Ti3WSSe7 (Pm)

Ti3WSSe7 was built from Mo4SSe7 (Pm; itself made from MoSe2 by substitution) by replacing 25% of the Mo by W in an ordered pattern, then replacing Mo by Ti.

Method
Structure relaxed by r2SCAN+rVV10 in our DFT code. Also run on that structure: mTASK (VASP) and LDA (VASP). Relaxed separately: rVV10 (our DFT code).

Computing times, on virtual CPUs of a shared AMD EPYC server
Method | k-points | One run
r2SCAN+rVV10 (our DFT code) | 6×10×3 | 2 min on 2 CPUs
r2SCAN+rVV10 (VASP) | 6×10×3 | not given
rVV10 (our DFT code) | 6×10×3 | 2.2 min on 1 CPU
LDA (VASP) | 6×10×3 | not given
r2SCAN (our DFT code) | 6×10×3 | 87 s on 2 CPUs
mTASK (VASP) | 6×10×3 | not given
One run is the wall time to compute the 12-atom cell from scratch, at fixed geometry with those k-points, plus any analysis of its bands, orbitals and charges, which differs between methods.

The formation energy's elemental references include the S8 molecule. mTASK is a more strongly nonlocal form of the meta-GGA TASK, made for the gaps of low-dimensional materials. The density of states is a broadened average over interpolated bands, and can be 20% or more from the value at the Fermi level itself.

Structure
The crystal is monoclinic (Pm). Its primitive cell in extended XYZ format, in Å:
12
Lattice="5.9429 0 0.0043 0 3.4001 0 0.0087 0 12.8063" pbc="T T T"
S 3.957 1.7 11.102
Se 4.941 0 1.597
Se 3.966 1.7 7.999
Se 4.944 0 4.784
Se 1.996 1.7 1.528
Se 0.979 0 8.04
Se 1.989 1.7 4.85
Se 0.991 0 11.255
W 3.907 1.7 3.193
Ti 4.932 0 9.688
Ti 1.104 0 3.187
Ti 2.003 1.7 9.641

Properties
Formation energy (eV/atom): r2SCAN+rVV10 gives −1.030, rVV10 gives −0.846
Volume per atom (Å³): r2SCAN+rVV10 gives 21.56, rVV10 gives 22.06
Density of states within 0.4 eV of E_F (states/eV per atom): r2SCAN+rVV10 gives 0.42, rVV10 gives 0.56, mTASK gives 0.25, LDA gives 0.58

It has no band gap in r2SCAN+rVV10, and the states at the Fermi level are mainly Ti d, W d and Se p.